InGa3Se4 (Pm-3m)

InGa3Se4 was built from InSe (Fm-3m) by replacing 75% of the In by Ga in an ordered pattern.

Method
Our DFT code relaxed the cell in r2SCAN, with our DFT code's soft PAW datasets, plane waves to 500 eV, Gaussian smearing of 0.1 eV. A copy was also relaxed with the hybrid HSE06 (our DFT code), PBEsol (our DFT code) and the machine-learned potential MACE-MPA-0.

Computing times, on virtual CPUs of a shared AMD EPYC server
Method | k-points | One run
r2SCAN (our DFT code) | 6×6×6 | 26 s on 1 CPU
r2SCAN (VASP) | 6×6×6 | not given
PBEsol (our DFT code) | 6×6×6 | 21 s on 1 CPU
rSCAN (GPAW) | 6×6×6 | not given
HSE06 (our DFT code) | 5×5×5 | 30 s on 4 CPUs
HISS (our DFT code) | 5×5×5 | 29 s on 4 CPUs
MACE-MPA-0 | n/a | under 1 s on 1 CPU
One run is the wall time to compute the 8-atom cell from scratch, at fixed geometry with those k-points, plus any analysis of its bands, orbitals and charges, which differs between methods.

r2SCAN: This metal's shear constants change too much with the k-mesh or smearing to give. HSE06 tends to make a metal's bands too wide and its moments too large, so a GGA is often nearer to measurement. The density of states is a broadened average over interpolated bands, and can be 20% or more from the value at the Fermi level itself.

Structure
{"space_group": "Pm-3m (No. 221)", "abc_angstrom": [5.59, 5.59, 5.59], "angles": [90, 90, 90], "sites": [["Se", "3c", 0, 0.5, 0.5], ["Se", "1a", 0, 0, 0], ["Ga", "3d", 0, 0, 0.5], ["In", "1b", 0.5, 0.5, 0.5]]}

Stability
At 0 K, PBEsol finds no imaginary vibration at the zone centre, though GAM in the program VASP finds it unstable, with imaginary vibration at the zone centre (down to 61i cm⁻¹).

Properties
Formation energy (eV/atom): r2SCAN gives −0.419, HSE06 gives −0.377, PBEsol gives −0.394, MACE-MPA-0 gives −0.405
Volume per atom (Å³): r2SCAN gives 21.83, HSE06 gives 21.83, PBEsol gives 21.30, MACE-MPA-0 gives 22.91
Bulk modulus (GPa): r2SCAN gives 62, HSE06 gives 64, PBEsol gives 64, MACE-MPA-0 gives 54
Density of states within 0.4 eV of E_F (states/eV per atom): r2SCAN gives 0.35, HSE06 gives 0.34, PBEsol gives 0.37
Shear modulus (GPa): MACE-MPA-0 gives 26

It has no band gap in r2SCAN, and the states at the Fermi level are mainly Se p and Ga s. It has none in HSE06 or HISS either. GAM in the program VASP disagrees on the formation energy, giving −0.204 eV/atom.